Computed properties of LiMoOsIn (F-43m)

This crystal was derived from LiMoOsAl (F-43m) by replacing Al by In.

Structure relaxed by r2SCAN in our DFT code. Also run on that structure: RPA@r2SCAN (VASP). Relaxed separately: the hybrid HSE06 (our DFT code) and PBEsol (our DFT code).

Computing times, on virtual CPUs of a shared Intel Xeon server
Method | k-points | One run
r2SCAN (our DFT code) | 10×10×10 | 74 s on 1 CPU
PBEsol (our DFT code) | 10×10×10 | 38 s on 1 CPU
r2SCAN+SOC (our DFT code) | 10×10×10 | 1.8 min on 1 CPU
mBEEF (VASP) | 10×10×10 | not given
HSE12s (our DFT code) | 8×8×8 | 3.4 min on 2 CPUs
HSE06 (our DFT code) | 8×8×8 | 2.7 min on 2 CPUs
RPA@r2SCAN (VASP) | n/a | not given
PBEsol+DMFT (w2dynamics) | 16×16×16 | not given
One run is the wall time to compute the 4-atom cell from scratch, at fixed geometry with those k-points, plus any analysis of its bands, orbitals and charges, which differs between methods. The RPA's time for a cell covers about twenty starts of its program, on the primitive cell and several k-meshes, which count as one run. DMFT's k-points and times are for primitive cells, which can have fewer atoms, and one run covers its bands and all the iterations of its loop.

The RPA's numerical error is about 5 meV per atom in a crystal with a clear gap and 15 in one without, or at times three times that, so it doesn't resolve smaller differences. HSE06 tends to make a metal's bands too wide and its moments too large, so a GGA is often nearer to measurement. The density of states is a broadened average over interpolated bands, and can be 20% or more from the value at the Fermi level itself. The k-mesh alone can make changes of about 3% in the density of states, so its trend here is hardly resolved.

data_LiMoOsIn
_symmetry_space_group_name_H-M 'F-43m'
_symmetry_Int_Tables_number 216
_cell_length_a 6.246
_cell_length_b 6.246
_cell_length_c 6.246
_cell_angle_alpha 90
_cell_angle_beta 90
_cell_angle_gamma 90
loop_
_atom_site_label
_atom_site_fract_x
_atom_site_fract_y
_atom_site_fract_z
Li1 0 0 0
In1 0.25 0.25 0.75
Mo1 0.25 0.25 0.25
Os1 0 0 0.5

At 0 K, r2SCAN finds no imaginary vibration at the zone centre.

Property | r2SCAN | HSE06 | PBEsol | RPA@r2SCAN
Formation energy (eV/atom) | −0.017 | 0.002 | 0.043 | 0.021
Volume per atom (Å³) | 15.23 | 15.02 | 14.98 | n/a
Bulk modulus (GPa) | n/a | 193 | 187 | n/a
Density of states at E_F (states/eV per atom) | 0.10 | 0.03 | 0.14 | n/a
Shear modulus (GPa) | n/a | 50 | 60 | n/a
Debye temperature from elasticity (K) | n/a | 287 | 313 | n/a

It has no band gap in r2SCAN, and the states at the Fermi level are mainly Mo d and Os d. It has none in HSE12s or HSE06 either. Dynamical mean-field theory (PBEsol+DMFT in w2dynamics; U = 3.2 eV and J = 0.53 eV on Mo d) describes the paramagnet at 600 K. Such results depend on U and J. The paramagnet is a Fermi liquid. It has a mass enhancement of 1.1 and no large unscreened d moment.